PbCaFe2O6 (P4/mmm)

This crystal was derived from SrCaFe2O6 (P4/mmm; itself made from SrFeO3 by substitution) by replacing Sr by Pb.

Structure relaxed by PBE in the program VASP. Also run on that structure: LAK (VASP). Relaxed separately: the machine-learned potential SevenNet-l3i5.

Computing times, on virtual CPUs of a shared server
Method | k-points | One run
PBE (VASP) | 8×8×4 | 3.5 min on 4 CPUs
LAK (VASP) | 8×8×4 | 9.9 min on 6 CPUs
SevenNet-l3i5 | n/a | under 1 s on 1 CPU
One run is the wall time to compute the 10-atom cell from scratch, at fixed geometry with those k-points, plus any analysis of its bands, orbitals and charges, which differs between methods.

A machine-learned potential finds that this structure, once disturbed, distorts and gains at least 106 meV per atom. The density of states is a broadened average over interpolated bands, and can be 20% or more from the value at the Fermi level itself. PBE often misses the gap of magnetic compounds like this one. The spins were started parallel, and another order may lie lower. The k-mesh alone can make changes of about 3% in the density of states, so its trend here is hardly resolved.

The crystal is tetragonal (P4/mmm). Its primitive cell in fractional coordinates:
a, b, c = 3.835, 3.835, 7.685 Å; α, β, γ = 90°, 90°, 90°
O 0.5 0.5 0
O 0 0.5 0.2387
O 0.5 0 0.2387
O 0.5 0.5 0.5
O 0 0.5 0.7613
O 0.5 0 0.7613
Ca 0 0 0
Fe 0.5 0.5 0.2443
Fe 0.5 0.5 0.7557
Pb 0 0 0.5

At 0 K, SevenNet-l3i5 finds it unstable, with imaginary vibration at the zone centre (down to 87i cm⁻¹).

Property | Method and value
Formation energy (eV/atom) | PBE gives −1.540
Spin moment per atom (μB) | PBE gives 0.72, LAK gives 0.80
Volume per atom (Å³) | PBE gives 11.30, SevenNet-l3i5 gives 11.74
Bulk modulus (GPa) | SevenNet-l3i5 gives 115
Density of states at E_F (states/eV per atom) | PBE gives 0.23, LAK gives 0.11

It has no band gap in PBE, and the states at the Fermi level are mainly Fe d and O p.